Relaxed structures: HfAl3

In HfAl3, one Hf atom in 10 was replaced by Sc, Mo or Ta. All runs used one cell of 40 atoms, in which the atoms and the lattice relaxed.

Sc substituting for Hf in HfAl3 (I4/mmm), 1 in 10, relaxed in r2SCAN:
{"group": "I4", "cell": {"a": 8.898, "c": 17.07}, "sites": [["Al", "2a", 0, 0, 0.2254], ["Al", "2a", 0, 0, 0.974], ["Al", "4b", 0, 0.5, 0.1002], ["Al", "4b", 0, 0.5, 0.3502], ["Al", "8c", 0.0995, 0.7998, 0.3502], ["Al", "8c", 0.0999, 0.8004, 0.1], ["Al", "8c", 0.0999, 0.3, 0.7249], ["Al", "8c", 0.0999, 0.2997, 0.4746], ["Al", "8c", 0.1001, 0.8, 0.5999], ["Al", "8c", 0.1007, 0.7989, 0.8501], ["Hf", "2a", 0, 0, 0.4813], ["Hf", "8c", 0.0995, 0.2999, 0.9808], ["Hf", "8c", 0.1006, 0.2998, 0.2193], ["Sc", "2a", 0, 0, 0.7193]]}

Sc substituting for Hf in HfAl3 (I4/mmm), 1 in 10, relaxed in LDA:
{"group": "I4", "cell": {"a": 8.795, "c": 16.884}, "sites": [["Al", "2a", 0, 0, 0.2253], ["Al", "2a", 0, 0, 0.9742], ["Al", "4b", 0, 0.5, 0.1001], ["Al", "4b", 0, 0.5, 0.3501], ["Al", "8c", 0.0995, 0.7998, 0.3501], ["Al", "8c", 0.0998, 0.2996, 0.7247], ["Al", "8c", 0.0999, 0.8003, 0.1], ["Al", "8c", 0.1, 0.2997, 0.4749], ["Al", "8c", 0.1, 0.8001, 0.6], ["Al", "8c", 0.1006, 0.799, 0.85], ["Hf", "2a", 0, 0, 0.4814], ["Hf", "8c", 0.0996, 0.2999, 0.9809], ["Hf", "8c", 0.1004, 0.2999, 0.2192], ["Sc", "2a", 0, 0, 0.7191]]}

Mo substituting for Hf in HfAl3 (I4/mmm), 1 in 10, relaxed in r2SCAN:
{"group": "I4", "cell": {"a": 8.853, "c": 16.985}, "sites": [["Al", "2a", 0, 0, 0.2251], ["Al", "2a", 0, 0, 0.9757], ["Al", "4b", 0, 0.5, 0.1001], ["Al", "4b", 0, 0.5, 0.3491], ["Al", "8c", 0.0977, 0.8035, 0.6014], ["Al", "8c", 0.0987, 0.2945, 0.7252], ["Al", "8c", 0.0988, 0.8018, 0.8495], ["Al", "8c", 0.0998, 0.2993, 0.4758], ["Al", "8c", 0.1009, 0.7996, 0.3493], ["Al", "8c", 0.1016, 0.7988, 0.1], ["Hf", "2a", 0, 0, 0.4782], ["Hf", "8c", 0.099, 0.3001, 0.9798], ["Hf", "8c", 0.0993, 0.3008, 0.2192], ["Mo", "2a", 0, 0, 0.7217]]}

Mo substituting for Hf in HfAl3 (I4/mmm), 1 in 10, relaxed in LDA:
{"group": "I4", "cell": {"a": 8.753, "c": 16.816}, "sites": [["Al", "2a", 0, 0, 0.0248], ["Al", "2a", 0, 0, 0.7758], ["Al", "4b", 0, 0.5, 0.1492], ["Al", "4b", 0, 0.5, 0.4001], ["Al", "8c", 0.0978, 0.8034, 0.4013], ["Al", "8c", 0.0987, 0.2947, 0.5251], ["Al", "8c", 0.0989, 0.8017, 0.6496], ["Al", "8c", 0.0998, 0.2993, 0.2759], ["Al", "8c", 0.1008, 0.7996, 0.1493], ["Al", "8c", 0.1015, 0.799, 0.9], ["Hf", "2a", 0, 0, 0.2783], ["Hf", "8c", 0.099, 0.3002, 0.7799], ["Hf", "8c", 0.0993, 0.3008, 0.0192], ["Mo", "2a", 0, 0, 0.5216]]}

Ta substituting for Hf in HfAl3 (I4/mmm), 1 in 10, relaxed in r2SCAN:
{"group": "I4", "cell": {"a": 8.871, "c": 17.005}, "sites": [["Al", "2a", 0, 0, 0.2252], ["Al", "2a", 0, 0, 0.9754], ["Al", "4b", 0, 0.5, 0.1], ["Al", "4b", 0, 0.5, 0.3495], ["Al", "8c", 0.0988, 0.8017, 0.6009], ["Al", "8c", 0.099, 0.8016, 0.8494], ["Al", "8c", 0.0993, 0.2971, 0.7255], ["Al", "8c", 0.0999, 0.2999, 0.4752], ["Al", "8c", 0.1006, 0.7999, 0.3496], ["Al", "8c", 0.1008, 0.7993, 0.1], ["Hf", "2a", 0, 0, 0.4795], ["Hf", "8c", 0.0992, 0.3004, 0.2193], ["Hf", "8c", 0.0999, 0.3, 0.9803], ["Ta", "2a", 0, 0, 0.7198]]}

Ta substituting for Hf in HfAl3 (I4/mmm), 1 in 10, relaxed in LDA:
{"group": "I4", "cell": {"a": 8.769, "c": 16.834}, "sites": [["Al", "2a", 0, 0, 0.2249], ["Al", "2a", 0, 0, 0.9756], ["Al", "4b", 0, 0.5, 0.1], ["Al", "4b", 0, 0.5, 0.3496], ["Al", "8c", 0.0989, 0.8016, 0.6008], ["Al", "8c", 0.0991, 0.8014, 0.8495], ["Al", "8c", 0.0994, 0.2973, 0.7253], ["Al", "8c", 0.0999, 0.2999, 0.4754], ["Al", "8c", 0.1006, 0.8, 0.3496], ["Al", "8c", 0.1008, 0.7994, 0.1], ["Hf", "2a", 0, 0, 0.4796], ["Hf", "8c", 0.0992, 0.3004, 0.2193], ["Hf", "8c", 0.0999, 0.3, 0.9803], ["Ta", "2a", 0, 0, 0.7198]]}
